Relaxed structures: InAlPSb

One point defect at a time was put into InAlPSb: In-on-Al antisite; Al-on-In antisite; Sb vacancy. The perfect cell has 28 atoms. Its lattice was held, and the atoms relaxed.

A neutral In-on-Al antisite in InAlPSb (R3m), 28-atom cell, relaxed in LDA (VASP):
{"group": "R3", "cell": {"a": 11.077, "c": 20.92}, "sites": [["Al", "9b", 0.0441, 0.8091, 0.6752], ["Al", "9b", 0.1446, 0.4317, 0.0071], ["In", "3a", 0, 0, 0.0056], ["In", "3a", 0, 0, 0.4914], ["In", "9b", 0.0493, 0.8078, 0.1585], ["In", "9b", 0.1391, 0.424, 0.4899], ["P", "3a", 0, 0, 0.3706], ["P", "9b", 0.0506, 0.7998, 0.0384], ["P", "9b", 0.1401, 0.4279, 0.3695], ["Sb", "3a", 0, 0, 0.874], ["Sb", "9b", 0.0489, 0.8113, 0.5496], ["Sb", "9b", 0.1445, 0.4293, 0.8812]]}

A neutral Al-on-In antisite in InAlPSb (R3m), 28-atom cell, relaxed in LDA (VASP):
{"group": "R3", "cell": {"a": 11.077, "c": 20.92}, "sites": [["Al", "3a", 0, 0, 0.2044], ["Al", "3a", 0, 0, 0.7213], ["Al", "9b", 0.0469, 0.8102, 0.3873], ["Al", "9b", 0.1435, 0.429, 0.7226], ["In", "9b", 0.0502, 0.8097, 0.8719], ["In", "9b", 0.1433, 0.4258, 0.206], ["P", "3a", 0, 0, 0.0903], ["P", "9b", 0.0467, 0.8087, 0.7507], ["P", "9b", 0.1424, 0.4286, 0.0848], ["Sb", "3a", 0, 0, 0.5953], ["Sb", "9b", 0.044, 0.8182, 0.2602], ["Sb", "9b", 0.145, 0.4281, 0.5961]]}

A neutral Sb vacancy in InAlPSb (R3m), 28-atom cell, relaxed in LDA (VASP):
{"group": "R3", "cell": {"a": 11.077, "c": 20.92}, "sites": [["Al", "3a", 0, 0, 0.603], ["Al", "9b", 0.0499, 0.813, 0.2418], ["Al", "9b", 0.1385, 0.4268, 0.5782], ["In", "3a", 0, 0, 0.0614], ["In", "9b", 0.0666, 0.8165, 0.7335], ["In", "9b", 0.1718, 0.0302, 0.3949], ["P", "3a", 0, 0, 0.9393], ["P", "9b", 0.0485, 0.8099, 0.6099], ["P", "9b", 0.1478, 0.4324, 0.9405], ["Sb", "9b", 0.0756, 0.8185, 0.1149], ["Sb", "9b", 0.1415, 0.4068, 0.4509]]}
